Crystal record: IrCuAl6 (P-6m2)

The starting structure is that of IrAl3 (P6_3/mmc), with half of the Ir replaced by Cu in one ordered arrangement.

VASP relaxed the cell in LDA, with PBE PAW potentials (Al, Cu, Ir), a 500 eV cutoff, Gaussian smearing of 0.1 eV. A copy was also relaxed with the machine-learned potential PET-OMat-S.

Computing times, on virtual CPUs of a shared server
Method | k-points | One run
LDA (VASP) | 10×10×5 | 79 s on 1 CPU
PET-OMat-S | n/a | under 1 s on 1 CPU
One run is the wall time to compute the 8-atom cell from scratch, at fixed geometry with those k-points, plus any analysis of its bands, orbitals and charges, which differs between methods.

A machine-learned potential finds that this structure, once disturbed, distorts and gains at least 72 meV per atom. The density of states is a broadened average over interpolated bands, and can be 20% or more from the value at the Fermi level itself.

The crystal is hexagonal (P-6m2). Its primitive cell in JSON:
{"lattice_angstrom": [[4.2784, 0.0, 0.0], [-2.1392, 3.7052, 0.0], [0.0, 0.0, 7.5539]], "species": ["Al", "Al", "Al", "Al", "Al", "Al", "Cu", "Ir"], "fractional": [[0.6667, 0.3333, 0.0], [0.6667, 0.3333, 0.5], [0.0, 0.0, 0.3252], [0.3333, 0.6667, 0.8294], [0.3333, 0.6667, 0.1706], [0.0, 0.0, 0.6748], [0.0, 0.0, 0.0], [0.3333, 0.6667, 0.5]]}

Property | Method and value
Formation energy (eV/atom) | LDA gives −0.309, PET-OMat-S gives −0.302
Volume per atom (Å³) | LDA gives 14.97, PET-OMat-S gives 15.68
Bulk modulus (GPa) | PET-OMat-S gives 115
Density of states at E_F (states/eV per atom) | LDA gives 0.33

It has no band gap in LDA.

At 0 K, PET-OMat-S finds it unstable, with imaginary vibration at the zone centre (down to 114i cm⁻¹).